Relaxed structures: CaYCuSTe2

In CaYCuSTe2, one Te atom in 12 was replaced by Cl or Bi. All runs used one cell of 36 atoms, in which the atoms and the lattice relaxed.

CaYCuSTe2 (Cmcm), relaxed in r2SCAN:
{"group": "Cmcm", "cell": {"a": 4.143, "b": 14.001, "c": 10.44}, "sites": [["Ca", "4c", 0, 0.2803, 0.25], ["Cu", "4c", 0, 0.4818, 0.75], ["S", "4c", 0, 0.0711, 0.75], ["Te", "8f", 0, 0.3505, 0.5694], ["Y", "4a", 0, 0, 0]]}

CaYCuSTe2 (Cmcm), relaxed in PBEsol:
{"group": "Cmcm", "cell": {"a": 4.065, "b": 13.805, "c": 10.275}, "sites": [["Ca", "4c", 0, 0.281, 0.25], ["Cu", "4c", 0, 0.4824, 0.75], ["S", "4c", 0, 0.0711, 0.75], ["Te", "8f", 0, 0.348, 0.5698], ["Y", "4a", 0, 0, 0]]}

CaYCuSTe2 (Cmcm), relaxed in HSE06:
{"group": "Cmcm", "cell": {"a": 4.16, "b": 13.998, "c": 10.396}, "sites": [["Ca", "4c", 0, 0.2795, 0.25], ["Cu", "4c", 0, 0.482, 0.75], ["S", "4c", 0, 0.0723, 0.75], ["Te", "8f", 0, 0.3505, 0.5674], ["Y", "4a", 0, 0, 0]]}

Cl substituting for Te in CaYCuSTe2 (Cmcm), 1 in 12, relaxed in r2SCAN:
36
Lattice="6.1766 7.0111 -0.0617 -6.1766 7.0111 -0.0617 0 -0.0914 10.4171" pbc="T T T"
Y -2.046 6.967 -0.052
Y -0.013 13.978 -0.114
Y 2.059 6.988 -0.039
Te -4.118 9.079 0.634
Te -0.01 9.097 0.678
Te 4.128 9.097 0.678
S -2.07 5.984 2.534
Cu -4.118 7.239 2.49
Ca -2.068 10.9 2.514
Ca 2.059 10.857 2.515
S 0.011 12.995 2.472
Ca 0.009 3.889 2.576
S 2.059 5.996 2.566
Cu 0.012 7.252 2.564
Cu 4.106 7.252 2.564
Te -4.118 9.078 4.392
Te 0.035 9.098 4.46
Te 4.083 9.098 4.46
Y -2.045 6.999 5.099
Y -0.014 -0.012 5.161
Y 2.059 6.928 5.179
Cl -4.118 5.224 5.555
Te -0.074 4.845 5.886
Te 4.191 4.845 5.886
Ca 2.059 3.086 7.728
S -2.064 7.902 7.725
S 0.005 0.891 7.787
Cu 0.014 6.651 7.776
Cu 4.103 6.651 7.776
S 2.059 7.902 7.778
Ca -0.076 9.915 7.814
Ca -1.983 2.904 7.876
Cu -4.118 6.954 8.047
Te -4.118 4.786 9.41
Te 0.016 4.788 9.643
Te 4.102 4.788 9.643

Cl substituting for Te in CaYCuSTe2 (Cmcm), 1 in 12, relaxed in PBEsol:
36
Lattice="6.0618 6.91 -0.0397 -6.0618 6.91 -0.0397 0 -0.0587 10.2562" pbc="T T T"
Y -0.01 13.782 -0.07
Y -2.01 6.872 -0.031
Y 2.021 6.887 -0.022
Te -4.041 8.992 0.655
Te -0.015 8.997 0.684
Te 4.057 8.997 0.684
Ca 2.021 10.724 2.448
Ca 0.008 3.857 2.544
S -2.032 5.905 2.525
S 2.021 5.921 2.544
Cu -4.041 7.136 2.488
Cu 0.002 7.146 2.544
Cu 4.039 7.146 2.544
Ca -2.029 10.767 2.504
S 0.011 12.815 2.485
Te -4.041 8.997 4.346
Te 0.031 9.019 4.396
Te 4.011 9.019 4.396
Y -0.015 0.006 5.09
Y 2.021 6.849 5.115
Y -2.005 6.916 5.05
Cl -4.041 5.162 5.602
Te -0.063 4.758 5.82
Te 4.105 4.758 5.82
Ca 2.021 3.025 7.642
S -2.024 7.809 7.634
S 0.004 0.899 7.674
Ca -1.959 2.891 7.734
Cu 0.011 6.593 7.67
Cu 4.03 6.593 7.67
S 2.021 7.823 7.672
Ca -0.061 9.801 7.694
Cu -4.041 6.794 7.884
Te -4.041 4.702 9.347
Te 0.012 4.718 9.507
Te 4.03 4.718 9.507

Cl substituting for Te in CaYCuSTe2 (Cmcm), 1 in 12, relaxed in HSE06:
36
Lattice="6.2003 7.0111 -0.0564 -6.2003 7.0111 -0.0564 0 -0.0838 10.3757" pbc="T T T"
Y -0.01 13.975 -0.103
Y -2.057 6.964 -0.046
Y 2.067 6.986 -0.036
Te -4.134 9.08 0.616
Te -0.016 9.093 0.657
Te 4.15 9.093 0.657
Ca 2.067 10.836 2.441
S -2.081 5.969 2.535
Cu -4.134 7.244 2.493
Ca -2.078 10.889 2.503
S 0.014 12.981 2.479
Ca 0.011 3.878 2.56
S 2.067 5.982 2.559
Cu 0.011 7.251 2.556
Cu 4.123 7.251 2.556
Te -4.134 9.088 4.401
Te 0.04 9.108 4.459
Te 4.094 9.108 4.459
Y -0.018 0.003 5.143
Y -2.048 7.014 5.087
Y 2.067 6.936 5.16
Cl -4.134 5.281 5.589
Te -0.069 4.852 5.846
Te 4.203 4.852 5.846
Ca 2.067 3.096 7.719
S -2.073 7.92 7.702
S 2.067 7.929 7.75
S 0.006 0.909 7.758
Cu 0.015 6.658 7.751
Cu 4.119 6.658 7.751
Ca -0.081 9.934 7.798
Ca -1.986 2.923 7.854
Cu -4.134 6.912 7.987
Te -4.134 4.779 9.429
Te 0.015 4.793 9.628
Te 4.119 4.793 9.628

Bi substituting for Te in CaYCuSTe2 (Cmcm), 1 in 12, spin-polarized, relaxed in r2SCAN:
36
Lattice="6.1926 7.0145 -0.0206 -6.1926 7.0145 -0.0206 0 -0.0305 10.4568" pbc="T T T"
Y 2.064 7.012 -0.017
Te -4.128 9.118 0.702
Te 0.005 9.119 0.718
Te 4.123 9.119 0.718
Ca 0.001 3.938 2.603
S -2.057 6.027 2.579
S 2.064 6.023 2.598
Cu -4.128 7.278 2.595
Cu -0.009 7.269 2.599
Cu 4.138 7.269 2.599
Ca -2.065 10.953 2.582
Ca 2.064 10.995 2.56
S -0.008 13.042 2.558
Te -4.128 9.121 4.473
Te 0.002 9.108 4.488
Te 4.127 9.108 4.488
Y -6.165 6.994 5.214
Y -2.091 6.994 5.214
Y 2.064 6.996 5.215
Bi -4.128 4.745 5.936
Te -0.012 4.899 5.932
Te 4.141 4.899 5.932
S -0.005 0.977 7.849
Ca 2.064 3.063 7.828
Cu -0.001 6.724 7.821
Cu 4.129 6.724 7.821
Cu -4.128 6.752 7.76
S -2.059 7.992 7.828
S 2.064 7.956 7.835
Ca -0.002 10.039 7.847
Ca -2.063 3.024 7.868
Te -4.128 4.914 9.667
Te 0 4.889 9.716
Te 4.128 4.889 9.716
Y -2.061 6.996 10.432
Y -0.003 -0.018 10.453

Bi substituting for Te in CaYCuSTe2 (Cmcm), 1 in 12, spin-polarized, relaxed in PBEsol:
36
Lattice="6.0612 6.9286 -0.0086 -6.0612 6.9286 -0.0086 0 -0.0128 10.2949" pbc="T T T"
Y 2.02 6.927 -0.006
Te -4.041 9.049 0.705
Te 0.004 9.044 0.72
Te 4.036 9.044 0.72
Ca 2.02 10.88 2.541
S -0.006 12.89 2.543
Ca -0.001 3.912 2.575
S -2.014 5.961 2.551
S 2.02 5.954 2.568
Cu -4.041 7.192 2.564
Cu -0.004 7.179 2.567
Cu 4.045 7.179 2.567
Ca -2.019 10.84 2.566
Te 0.007 9.04 4.422
Te 4.034 9.04 4.422
Te -4.041 9.054 4.409
Y -6.037 6.92 5.145
Y -2.045 6.92 5.145
Y 2.02 6.917 5.144
Bi -4.041 4.675 5.851
Te -0.011 4.81 5.86
Te 4.051 4.81 5.86
S -0.004 0.974 7.728
Ca -2.014 2.983 7.746
Ca 2.02 3.019 7.708
Cu -4.041 6.688 7.669
Cu -0.003 6.656 7.715
Cu 4.043 6.656 7.715
S -2.017 7.903 7.719
S 2.02 7.87 7.724
Ca -0.006 9.912 7.738
Te -4.041 4.827 9.527
Te -0.001 4.808 9.577
Te 4.041 4.808 9.577
Y 0.001 -0.002 10.291
Y -2.021 6.927 10.282

Bi substituting for Te in CaYCuSTe2 (Cmcm), 1 in 12, spin-polarized, relaxed in HSE06:
36
Lattice="6.1941 7.0325 -0.0285 -6.1941 7.0325 -0.0285 0 -0.0425 10.4213" pbc="T T T"
Y 2.065 7.026 -0.022
Te -4.129 9.149 0.672
Te 0.008 9.142 0.688
Te 4.122 9.142 0.688
Ca 2.065 11.026 2.51
S -0.012 13.074 2.534
Ca -0.005 3.945 2.581
S -2.052 6.041 2.562
S 2.065 6.015 2.585
Cu -4.129 7.304 2.579
Cu 0.008 7.292 2.585
Cu 4.122 7.292 2.585
Ca -2.06 10.977 2.553
Te 0.012 9.121 4.5
Te 4.117 9.121 4.5
Te -4.129 9.157 4.466
Y -6.165 7.027 5.181
Y -2.094 7.027 5.181
Y 2.065 6.995 5.192
Bi -4.129 4.739 5.845
Te -0.041 4.897 5.885
Te 4.171 4.897 5.885
Cu -4.129 6.72 7.7
S -0.002 0.984 7.822
Ca 2.065 3.056 7.811
Cu -0.009 6.725 7.785
Cu 4.138 6.725 7.785
S -2.063 8.016 7.793
S 2.065 7.968 7.802
Ca 0.008 10.054 7.835
Ca -2.073 3.021 7.863
Te -4.129 4.917 9.671
Te -0.003 4.891 9.697
Te 4.132 4.891 9.697
Y 0.002 -0.028 10.416
Y -2.067 7.005 10.387
